Relaxed structures: HfO2

In HfO2, every O atom was replaced by S or Se. Each began in the structure of HfO2, and the atoms and the lattice relaxed within its symmetry.

HfO2 (P42/nmc), relaxed in HSE06 (our DFT code):
{"group": "P4_2/nmc", "origin": 2, "cell": {"a": 3.576, "c": 5.185}, "sites": [["Hf", "2a", 0.25, 0.75, 0.25], ["O", "4d", 0.25, 0.25, 0.4489]]}

HfO2 (P42/nmc), relaxed in PBEsol+SOC (VASP):
{"group": "P4_2/nmc", "origin": 2, "cell": {"a": 3.552, "c": 5.136}, "sites": [["Hf", "2a", 0.25, 0.75, 0.25], ["O", "4d", 0.25, 0.25, 0.4516]]}

HfO2 (P42/nmc), relaxed in r2SCAN+rVV10 (VASP):
{"group": "P4_2/nmc", "origin": 2, "cell": {"a": 3.555, "c": 5.151}, "sites": [["Hf", "2a", 0.25, 0.75, 0.25], ["O", "4d", 0.25, 0.25, 0.4493]]}

HfO2 (P42/nmc), relaxed in rev-vdW-DF2 (CP2K):
{"group": "P4_2/nmc", "origin": 2, "cell": {"a": 3.558, "c": 5.157}, "sites": [["Hf", "2a", 0.25, 0.75, 0.25], ["O", "4d", 0.25, 0.25, 0.4492]]}

HfS2 (P42/nmc), unstable to distortion according to a learned potential, relaxed in HSE06 (our DFT code):
{"group": "P4_2/nmc", "origin": 2, "cell": {"a": 4.367, "c": 6.387}, "sites": [["Hf", "2a", 0.25, 0.75, 0.25], ["S", "4d", 0.25, 0.25, 0.4488]]}

HfS2 (P42/nmc), unstable to distortion according to a learned potential, relaxed in PBEsol (our DFT code):
{"group": "P4_2/nmc", "origin": 2, "cell": {"a": 4.333, "c": 6.313}, "sites": [["Hf", "2a", 0.25, 0.75, 0.25], ["S", "4d", 0.25, 0.25, 0.4519]]}

HfS2 (P42/nmc), unstable to distortion according to a learned potential, relaxed in r2SCAN (our DFT code):
{"group": "P4_2/nmc", "origin": 2, "cell": {"a": 4.368, "c": 6.434}, "sites": [["Hf", "2a", 0.25, 0.75, 0.25], ["S", "4d", 0.25, 0.25, 0.4441]]}

HfS2 (P42/nmc), unstable to distortion according to a learned potential, relaxed in PBEsol+SOC (VASP):
{"group": "P4_2/nmc", "origin": 2, "cell": {"a": 4.325, "c": 6.302}, "sites": [["Hf", "2a", 0.25, 0.75, 0.25], ["S", "4d", 0.25, 0.25, 0.4518]]}

HfS2 (P42/nmc), unstable to distortion according to a learned potential, relaxed in r2SCAN+rVV10 (VASP):
{"group": "P4_2/nmc", "origin": 2, "cell": {"a": 4.348, "c": 6.389}, "sites": [["Hf", "2a", 0.25, 0.75, 0.25], ["S", "4d", 0.25, 0.25, 0.4455]]}

HfS2 (P42/nmc), unstable to distortion according to a learned potential, relaxed in rev-vdW-DF2 (CP2K):
{"group": "P4_2/nmc", "origin": 2, "cell": {"a": 4.352, "c": 6.375}, "sites": [["Hf", "2a", 0.25, 0.75, 0.25], ["S", "4d", 0.25, 0.25, 0.4477]]}

HfSe2 (P42/nmc), unstable to distortion according to a learned potential, relaxed in HSE06 (our DFT code):
{"group": "P4_2/nmc", "origin": 2, "cell": {"a": 4.593, "c": 6.713}, "sites": [["Hf", "2a", 0.25, 0.75, 0.25], ["Se", "4d", 0.25, 0.25, 0.4508]]}

HfSe2 (P42/nmc), unstable to distortion according to a learned potential, relaxed in r2SCAN (our DFT code):
{"group": "P4_2/nmc", "origin": 2, "cell": {"a": 4.592, "c": 6.763}, "sites": [["Hf", "2a", 0.25, 0.75, 0.25], ["Se", "4d", 0.25, 0.25, 0.4459]]}

HfSe2 (P42/nmc), unstable to distortion according to a learned potential, relaxed in PBEsol+SOC (VASP):
{"group": "P4_2/nmc", "origin": 2, "cell": {"a": 4.549, "c": 6.636}, "sites": [["Hf", "2a", 0.25, 0.75, 0.25], ["Se", "4d", 0.25, 0.25, 0.4536]]}

HfSe2 (P42/nmc), unstable to distortion according to a learned potential, relaxed in r2SCAN+rVV10 (VASP):
{"group": "P4_2/nmc", "origin": 2, "cell": {"a": 4.572, "c": 6.719}, "sites": [["Hf", "2a", 0.25, 0.75, 0.25], ["Se", "4d", 0.25, 0.25, 0.447]]}

HfSe2 (P42/nmc), unstable to distortion according to a learned potential, relaxed in rev-vdW-DF2 (CP2K):
{"group": "P4_2/nmc", "origin": 2, "cell": {"a": 4.592, "c": 6.727}, "sites": [["Hf", "2a", 0.25, 0.75, 0.25], ["Se", "4d", 0.25, 0.25, 0.4508]]}
